Relaxed structures: Al2BAs3

Biaxial strain was applied to Al2BAs3 in the (0001) plane. Positive strain is tensile. Indices refer to the conventional cell of the ordered crystal (P3m1). On the cubic axes of the simpler crystal in which B and Al aren't told apart, (0001) is of the type {111}. The atoms and the rest of the lattice relaxed, so that the only stress is the imposed one.

Al2BAs3 (P3m1), relaxed in PBEsol+D3 (GPAW):
{"group": "P3m1", "cell": {"a": 3.782, "c": 9.472}, "sites": [["Al", "1b", "1/3", "2/3", 0.9901], ["Al", "1c", "2/3", "1/3", 0.3462], ["As", "1a", 0, 0, 0.8903], ["As", "1b", "1/3", "2/3", 0.2461], ["As", "1c", "2/3", "1/3", 0.6052], ["B", "1a", 0, 0, 0.6721]]}

Al2BAs3 (P3m1), +1% biaxial strain in the (0001) plane, relaxed in r2SCAN (VASP):
{"group": "P3m1", "cell": {"a": 3.852, "c": 9.44}, "sites": [["Al", "1b", "1/3", "2/3", 0.989], ["Al", "1c", "2/3", "1/3", 0.3432], ["As", "1a", 0, 0, 0.8932], ["As", "1b", "1/3", "2/3", 0.2475], ["As", "1c", "2/3", "1/3", 0.6039], ["B", "1a", 0, 0, 0.6732]]}

Al2BAs3 (P3m1), +1% biaxial strain in the (0001) plane, relaxed in PBEsol (Quantum ESPRESSO):
{"group": "P3m1", "cell": {"a": 3.839, "c": 9.456}, "sites": [["Al", "1b", "1/3", "2/3", 0.9892], ["Al", "1c", "2/3", "1/3", 0.3445], ["As", "1a", 0, 0, 0.8917], ["As", "1b", "1/3", "2/3", 0.2472], ["As", "1c", "2/3", "1/3", 0.6051], ["B", "1a", 0, 0, 0.6723]]}

Al2BAs3 (P3m1), +1% biaxial strain in the (0001) plane, relaxed in PBEsol+D3 (GPAW):
{"group": "P3m1", "cell": {"a": 3.82, "c": 9.427}, "sites": [["Al", "1b", "1/3", "2/3", 0.9894], ["Al", "1c", "2/3", "1/3", 0.345], ["As", "1a", 0, 0, 0.8914], ["As", "1b", "1/3", "2/3", 0.2469], ["As", "1c", "2/3", "1/3", 0.6052], ["B", "1a", 0, 0, 0.6721]]}

Al2BAs3 (P3m1), +2% biaxial strain in the (0001) plane, relaxed in r2SCAN (VASP):
{"group": "P3m1", "cell": {"a": 3.89, "c": 9.401}, "sites": [["Al", "1b", "1/3", "2/3", 0.9884], ["Al", "1c", "2/3", "1/3", 0.3421], ["As", "1a", 0, 0, 0.8942], ["As", "1b", "1/3", "2/3", 0.2482], ["As", "1c", "2/3", "1/3", 0.6039], ["B", "1a", 0, 0, 0.6733]]}

Al2BAs3 (P3m1), +2% biaxial strain in the (0001) plane, relaxed in PBEsol (Quantum ESPRESSO):
{"group": "P3m1", "cell": {"a": 3.877, "c": 9.413}, "sites": [["Al", "1b", "1/3", "2/3", 0.9885], ["Al", "1c", "2/3", "1/3", 0.3434], ["As", "1a", 0, 0, 0.8927], ["As", "1b", "1/3", "2/3", 0.248], ["As", "1c", "2/3", "1/3", 0.6051], ["B", "1a", 0, 0, 0.6724]]}

Al2BAs3 (P3m1), +2% biaxial strain in the (0001) plane, relaxed in PBEsol+D3 (GPAW):
{"group": "P3m1", "cell": {"a": 3.858, "c": 9.383}, "sites": [["Al", "1b", "1/3", "2/3", 0.9887], ["Al", "1c", "2/3", "1/3", 0.3438], ["As", "1a", 0, 0, 0.8925], ["As", "1b", "1/3", "2/3", 0.2478], ["As", "1c", "2/3", "1/3", 0.6052], ["B", "1a", 0, 0, 0.6721]]}

Al2BAs3 (P3m1), +3% biaxial strain in the (0001) plane, relaxed in r2SCAN (VASP):
{"group": "P3m1", "cell": {"a": 3.928, "c": 9.363}, "sites": [["Al", "1b", "1/3", "2/3", 0.9877], ["Al", "1c", "2/3", "1/3", 0.3411], ["As", "1a", 0, 0, 0.8951], ["As", "1b", "1/3", "2/3", 0.2489], ["As", "1c", "2/3", "1/3", 0.6038], ["B", "1a", 0, 0, 0.6734]]}

Al2BAs3 (P3m1), +3% biaxial strain in the (0001) plane, relaxed in PBEsol (Quantum ESPRESSO):
{"group": "P3m1", "cell": {"a": 3.915, "c": 9.371}, "sites": [["Al", "1b", "1/3", "2/3", 0.9878], ["Al", "1c", "2/3", "1/3", 0.3422], ["As", "1a", 0, 0, 0.8937], ["As", "1b", "1/3", "2/3", 0.2488], ["As", "1c", "2/3", "1/3", 0.6051], ["B", "1a", 0, 0, 0.6724]]}

Al2BAs3 (P3m1), +3% biaxial strain in the (0001) plane, relaxed in PBEsol+D3 (GPAW):
{"group": "P3m1", "cell": {"a": 3.896, "c": 9.34}, "sites": [["Al", "1b", "1/3", "2/3", 0.9879], ["Al", "1c", "2/3", "1/3", 0.3426], ["As", "1a", 0, 0, 0.8935], ["As", "1b", "1/3", "2/3", 0.2486], ["As", "1c", "2/3", "1/3", 0.6053], ["B", "1a", 0, 0, 0.6721]]}

Al2BAs3 (P3m1), +3% biaxial strain in the (0001) plane, other dimensions held, relaxed in r2SCAN (VASP):
{"group": "P3m1", "cell": {"a": 3.928, "c": 9.48}, "sites": [["Al", "1b", "1/3", "2/3", 0.988], ["Al", "1c", "2/3", "1/3", 0.3417], ["As", "1a", 0, 0, 0.8943], ["As", "1b", "1/3", "2/3", 0.2482], ["As", "1c", "2/3", "1/3", 0.6037], ["B", "1a", 0, 0, 0.6741]]}

Al2BAs3 (P3m1), +3% biaxial strain in the (0001) plane, other dimensions held, relaxed in PBEsol (Quantum ESPRESSO):
{"group": "P3m1", "cell": {"a": 3.915, "c": 9.5}, "sites": [["Al", "1b", "1/3", "2/3", 0.9881], ["Al", "1c", "2/3", "1/3", 0.3429], ["As", "1a", 0, 0, 0.8929], ["As", "1b", "1/3", "2/3", 0.248], ["As", "1c", "2/3", "1/3", 0.605], ["B", "1a", 0, 0, 0.6732]]}

Al2BAs3 (P3m1), +3% biaxial strain in the (0001) plane, other dimensions held, relaxed in PBEsol+D3 (GPAW):
{"group": "P3m1", "cell": {"a": 3.896, "c": 9.472}, "sites": [["Al", "1b", "1/3", "2/3", 0.9882], ["Al", "1c", "2/3", "1/3", 0.3433], ["As", "1a", 0, 0, 0.8926], ["As", "1b", "1/3", "2/3", 0.2477], ["As", "1c", "2/3", "1/3", 0.6051], ["B", "1a", 0, 0, 0.673]]}
